Relaxed structures: LiC

In LiC, one C atom in 16 was replaced by B, N or P. All runs used one cell of 32 atoms, in which the atoms and the lattice relaxed.

B substituting for C in LiC (Immm), 1 in 16, spin-polarized, relaxed in r2SCAN (VASP):
{"group": "Fmm2", "cell": {"a": 10.758, "b": 14.459, "c": 9.673}, "sites": [["B", "4a", 0, 0, 0.4245], ["C", "4a", 0, 0, 0.0605], ["C", "4a", 0, 0, 0.5655], ["C", "4a", 0, 0, 0.9311], ["C", "8c", 0, 0.2496, 0.9385], ["C", "8c", 0, 0.2499, 0.0679], ["C", "16e", 0.2477, 0.1257, 0.1874], ["C", "16e", 0.2491, 0.1253, 0.3169], ["Li", "8d", 0.1193, 0, 0.7467], ["Li", "8d", 0.131, 0, 0.229], ["Li", "16e", 0.1193, 0.2499, 0.2533], ["Li", "16e", 0.1298, 0.1235, 0.5061], ["Li", "16e", 0.1309, 0.1277, 0.9999]]}

N substituting for C in LiC (Immm), 1 in 16, spin-polarized, relaxed in r2SCAN (VASP):
{"group": "Fmm2", "cell": {"a": 10.701, "b": 14.263, "c": 9.591}, "sites": [["C", "4a", 0, 0, 0.0689], ["C", "4a", 0, 0, 0.5614], ["C", "4a", 0, 0, 0.9382], ["C", "8c", 0, 0.2486, 0.5636], ["C", "8c", 0, 0.2494, 0.4326], ["C", "16e", 0.2485, 0.1242, 0.3152], ["C", "16e", 0.2489, 0.1244, 0.6845], ["Li", "8d", 0.1198, 0, 0.2542], ["Li", "8d", 0.1199, 0, 0.7534], ["Li", "16e", 0.1193, 0.2488, 0.7484], ["Li", "16e", 0.1295, 0.1279, 0.4992], ["Li", "16e", 0.1301, 0.1255, 0.0002], ["N", "4a", 0, 0, 0.4338]]}

P substituting for C in LiC (Immm), 1 in 16, spin-polarized, relaxed in r2SCAN (VASP):
{"group": "Fmm2", "cell": {"a": 10.837, "b": 14.501, "c": 9.791}, "sites": [["C", "4a", 0, 0, 0.0611], ["C", "4a", 0, 0, 0.5821], ["C", "4a", 0, 0, 0.9335], ["C", "8c", 0, 0.2476, 0.0668], ["C", "8c", 0, 0.2485, 0.9386], ["C", "16e", 0.2485, 0.1262, 0.8157], ["C", "16e", 0.25, 0.1261, 0.1875], ["Li", "8d", 0.1162, 0, 0.7541], ["Li", "8d", 0.1365, 0, 0.2208], ["Li", "16e", 0.1176, 0.2482, 0.2525], ["Li", "16e", 0.1301, 0.1256, 0.9991], ["Li", "16e", 0.1327, 0.1322, 0.5067], ["P", "4a", 0, 0, 0.4164]]}
